Crystal record: MgCu2SiSTe3 (Cm)

The starting structure is a calculated one from the Open Quantum Materials Database.

How was it computed?
We optimised the atoms and lattice with plane-wave HSE06 in our DFT code, keeping the symmetry. For comparison we relaxed it with r2SCAN (our DFT code) and the machine-learned potential MACE-MPA-0.

Computing times, on virtual CPUs of a shared AMD EPYC server
Method | k-points | One run
HSE06 (our DFT code) | 7×7×7 | 3.4 min on 12 CPUs
HSE06 (VASP) | 3×3×3 | not given
r2SCAN (our DFT code) | 7×7×7 | 5.4 min on 1 CPU
mBEEF (VASP) | 7×7×7 | not given
SCAN (VASP) | 7×7×7 | not given
DD-r2SCANH (our DFT code) | 4×4×4 | 2.2 min on 2 CPUs
MACE-MPA-0 | n/a | under 1 s on 1 CPU
One run is the wall time to compute the 8-atom cell from scratch, at fixed geometry with those k-points, plus any analysis of its bands, orbitals and charges, which differs between methods. One run of DD-r2SCANH (our DFT code) leaves out the run for its permittivity. Semilocal runs correct the energies, forces and stresses of HSE06 (VASP) for a coarse k-mesh, and a single run's time leaves them out.

Spin-orbit coupling is left out of the properties listed below, though the crystal holds Te. The formation energy's elemental references include the S8 molecule.

Where are the atoms?
{"space_group": "Cm (No. 8)", "abc_angstrom": [8.416, 8.471, 7.021], "angles": [90, 125.59, 90], "sites": [["Mg", "2a", 0.5419, 0, 0.5511], ["Si", "2a", 0.9963, 0, 0.5346], ["S", "2a", 0.9054, 0, 0.7683], ["Cu", "4b", 0.0012, 0.2245, 0.001], ["Te", "2a", 0.366, 0, 0.7956], ["Te", "4b", 0.3776, 0.2658, 0.264]]}

What does the calculation predict?
Band gap (eV): HSE06 gives 1.78, r2SCAN gives 1.18
Formation energy (eV/atom): HSE06 gives −0.497, r2SCAN gives −0.443, MACE-MPA-0 gives −0.376
Volume per atom (Å³): HSE06 gives 25.44, r2SCAN gives 25.18, MACE-MPA-0 gives 26.05
Bulk modulus (GPa): MACE-MPA-0 gives 49
Harmonic-mean hole mass (m_e): r2SCAN gives 0.37

In HSE06 the gap is direct; the valence edge is mainly Te p and Cu d. Local-orbital PBEsol in the program CP2K disagrees on the band gap, giving 0.71 eV.

What is known of its stability?
At 0 K, MACE-MPA-0 finds no imaginary vibration in a supercell of 64 atoms.